Monoclinic Sn3Zn3SeTe5 from first principles

This crystal was built from Pb3Zn3SeTe5 (P2/m; itself made from PbTe by substitution) by replacing Pb by Sn.

Method
The geometry is from r2SCAN (VASP, 450 eV cutoff) under symmetry constraints. Single-point runs followed with LDA (GPAW). Values from PBEsol (VASP) and the machine-learned potential PET-OMAD-S follow a separate relaxation.

Computing times, on virtual CPUs of a shared Intel Xeon server
Method | k-points | One run
r2SCAN (VASP) | 5×8×3 | not given
r2SCAN (GPAW) | 5×8×3 | 8.6 min on 8 CPUs
PBEsol (VASP) | 5×8×3 | not given
LDA (GPAW) | 5×8×3 | 7.3 min on 4 CPUs
MVS (VASP) | 5×8×3 | not given
HSE06 (VASP) | 3×4×2 | not given
PET-OMAD-S | n/a | under 1 s on 1 CPU
One run is the wall time to compute the 12-atom cell from scratch, at fixed geometry with those k-points, plus any analysis of its bands, orbitals and charges, which differs between methods.

A machine-learned potential finds that this structure, once disturbed, distorts and gains at least 63 meV per atom. The density of states is a broadened average over interpolated bands, and can be 20% or more from the value at the Fermi level itself.

Structure
{"space_group": "P2/m (No. 10)", "abc_angstrom": [7.308, 4.279, 10.325], "angles": [90, 91.69, 90], "sites": [["Zn", "2n", 0.8382, 0.5, 0.1557], ["Zn", "1c", 0, 0, 0.5], ["Se", "1a", 0, 0, 0], ["Te", "1e", 0.5, 0.5, 0], ["Te", "2m", 0.3074, 0, 0.6738], ["Te", "2n", 0.1375, 0.5, 0.3364], ["Sn", "2m", 0.319, 0, 0.1673], ["Sn", "1h", 0.5, 0.5, 0.5]]}

Stability
At 0 K, PET-OMAD-S finds it unstable, with imaginary vibration at the zone centre (down to 59i cm⁻¹).

Properties
Property | r2SCAN | PBEsol | PET-OMAD-S | LDA
Formation energy (eV/atom) | −0.240 | −0.222 | −0.241 | n/a
Volume per atom (Å³) | 26.89 | 25.86 | 25.72 | n/a
Bulk modulus (GPa) | n/a | n/a | 51 | n/a
Density of states within 0.4 eV of E_F (states/eV per atom) | 0.24 | 0.29 | n/a | 0.28

It has no band gap in r2SCAN.